ZrTiSe2S2 (P2/m)

This crystal was built from ZrTiSe4 (P2/m) by making a 2 + 2 superlattice of Se and S (100) planes.

Method
Structure relaxed by r2SCAN+D3(BJ) in the program VASP. Also run on that structure: the hybrid HSE06+D3(BJ) (VASP) and TM (VASP). Relaxed separately: rev-vdW-DF2 (VASP).

Computing times, on virtual CPUs of a shared Intel Xeon server
Method | k-points | One run
r2SCAN+D3(BJ) (VASP) | 8×5×3 | 5.1 min on 2 CPUs
rev-vdW-DF2 (VASP) | 8×5×3 | 4.4 min on 2 CPUs
TM (VASP) | 8×5×3 | 5.4 min on 2 CPUs
HSE06+D3(BJ) (VASP) | 5×3×2 | 8.8 min on 16 CPUs
One run is the wall time to compute the 12-atom cell from scratch, at fixed geometry with those k-points, plus any analysis of its bands, orbitals and charges, which differs between methods.

The formation energy's elemental references include the S8 molecule. TM is Tao and Mo's meta-GGA, which comes from an expansion of the density matrix. TM typically makes a semiconductor's gap 1.0 eV too narrow. The density of states is a broadened average over interpolated bands, and can be 20% or more from the value at the Fermi level itself.

Structure
The crystal is monoclinic (P2/m). Its primitive cell in extended XYZ format, in Å:
12
Lattice="0 -3.609 0 -6.2476 0 -0.0004 -0.0207 0 -11.857" pbc="T T T"
Ti -3.137 -1.805 -11.75
Ti -3.141 -1.805 -6.036
S -2.204 0 -10.391
S -4.075 0 -7.395
S -1.149 -1.805 -7.468
S -5.13 -1.805 -10.318
Se -2.144 0 -4.486
Se -4.114 0 -1.443
Se -1.103 -1.805 -1.466
Se -5.155 -1.805 -4.463
Zr -0.023 0 -11.672
Zr -6.256 0 -6.114

Properties
Band gap (eV): r2SCAN+D3(BJ) gives 0.24, HSE06+D3(BJ) gives 0.65, rev-vdW-DF2 gives 0.00, TM gives 0.10
Formation energy (eV/atom): r2SCAN+D3(BJ) gives −1.563, rev-vdW-DF2 gives −1.408
Volume per atom (Å³): r2SCAN+D3(BJ) gives 22.28, rev-vdW-DF2 gives 21.97
Density of states within 0.4 eV of E_F (states/eV per atom): rev-vdW-DF2 gives 0.24

The tight-binding model GFN1-xTB has no result, as it relaxes the crystal to another structure.